Crystal record: HfTi2V2N5 (R-3m)

The starting structure is that of TiN (Fm-3m), with 2/5 of the Ti replaced by V and 1/5 of the Ti replaced by Hf in one ordered arrangement.

Structure relaxed by r2SCAN in the program VASP. Relaxed separately: PBEsol (VASP) and the machine-learned potential PET-OMat-S.

Computing times, on virtual CPUs of a shared Intel Xeon server
Method | k-points | One run
r2SCAN (VASP) | 13×13×13 | 3.4 min on 16 CPUs
PBEsol (VASP) | 13×13×13 | 3.3 min on 8 CPUs
revTPSS (VASP) | 13×13×13 | 6 min on 8 CPUs
PET-OMat-S | n/a | under 1 s on 1 CPU
One run is the wall time to compute the 10-atom cell from scratch, at fixed geometry with those k-points, plus any analysis of its bands, orbitals and charges, which differs between methods.

The density of states is a broadened average over interpolated bands, and can be 20% or more from the value at the Fermi level itself. The k-mesh alone can make changes of about 3% in the density of states, so its trend here is hardly resolved.

Method | Formation energy (eV/atom) | Volume per atom (Å³) | Bulk modulus (GPa) | Density of states at E_F (states/eV per atom)
r2SCAN | −1.642 | 9.61 | n/a | 0.49
PBEsol | −1.629 | 9.39 | n/a | 0.50
PET-OMat-S | −1.461 | 9.75 | 247 | n/a

It has no band gap in r2SCAN, and the states at the Fermi level are mainly V d and Ti d. The tight-binding model GFN1-xTB disagrees on the volume per atom, giving 8.61 Å³.

At 0 K, PET-OMat-S finds it unstable, with imaginary vibration in a supercell of 40 atoms (down to 107i cm⁻¹).

The crystal is trigonal (R-3m). Its primitive cell in extended XYZ format, in Å:
10
Lattice="0 3.0282 0 0 1.5141 2.6225 12.1046 -1.5141 -0.8742" pbc="T T T"
N 0 0 0
N 2.4 1.514 0.874
N 4.756 3.028 1.748
N 7.349 0 0
N 9.705 1.514 0.874
Ti 10.85 0 0
Ti 1.254 3.028 1.748
V 8.565 3.028 1.748
V 3.54 0 0
Hf 6.052 1.514 0.874